Computed properties of Sn3TeSSe4 (Cm)

Sn3TeSSe4 was derived from Pt3S2Se4 (C2/m; itself made from PtSe2 by substitution) by replacing 50% of the S by Te in an ordered pattern, then replacing Pt by Sn.

Method
The geometry is from PBEsol (GPAW, 550 eV cutoff) under symmetry constraints. Single-point runs followed with the hybrid HSE06 (VASP). Values from the machine-learned potential PET-OMat-S follow a separate relaxation.

Computing times, on virtual CPUs of a shared server
Method | k-points | One run
PBEsol (GPAW) | 6×6×7 | 2.7 min on 8 CPUs
r2SCAN (VASP) | 6×6×7 | not given
HSE06 (VASP) | 3×3×4 | not given
PET-OMat-S | n/a | under 1 s on 1 CPU
One run is the wall time to compute the 9-atom cell from scratch, at fixed geometry with those k-points, plus any analysis of its bands, orbitals and charges, which differs between methods.

The cell's proportions changed by 26% as it relaxed. Spin-orbit coupling is left out of the properties listed below, though the crystal holds Te. The formation energy's elemental references include the S8 molecule. In PBEsol, the conduction edge lies off the points of symmetry and was only roughly located, which at times puts the electron mass 10% or more off.

Properties
Property | Method and value
Band gap (eV) | PBEsol gives 0.32, HSE06 gives 0.95
Formation energy (eV/atom) | PBEsol gives −0.313, PET-OMat-S gives −0.298
Volume per atom (Å³) | PBEsol gives 26.24, PET-OMat-S gives 29.78
Harmonic-mean electron mass (m_e) | PBEsol gives 0.267

In PBEsol the gap is indirect; the valence edge is mainly Se p and Te p; the conduction edge is mainly Sn s and Se p.

Stability
At 0 K, PET-OMat-S finds almost no stiffness against one strain.

Structure
The crystal is monoclinic (Cm). Its primitive cell in POSCAR format:
Sn3TeSSe4
1.0
3.3211 -5.7546 -0.0179
3.3211 5.7546 -0.0179
-0.0127 0 6.1795
Te S Se Sn
1 1 4 3
Direct
0.3348 0.3348 0.2863
0.665 0.665 0.7616
0.3313 0.9984 0.7368
0.6682 0.0025 0.2489
0.9984 0.3313 0.7368
0.0025 0.6682 0.2489
0.9904 0.9904 0.994
0.3374 0.6721 0.9934
0.6721 0.3374 0.9934

Sn has 1 S at 2.59 to 2.63, 4 Se at 2.70 to 2.75 and 1 Te at 2.88 to 2.90 Å.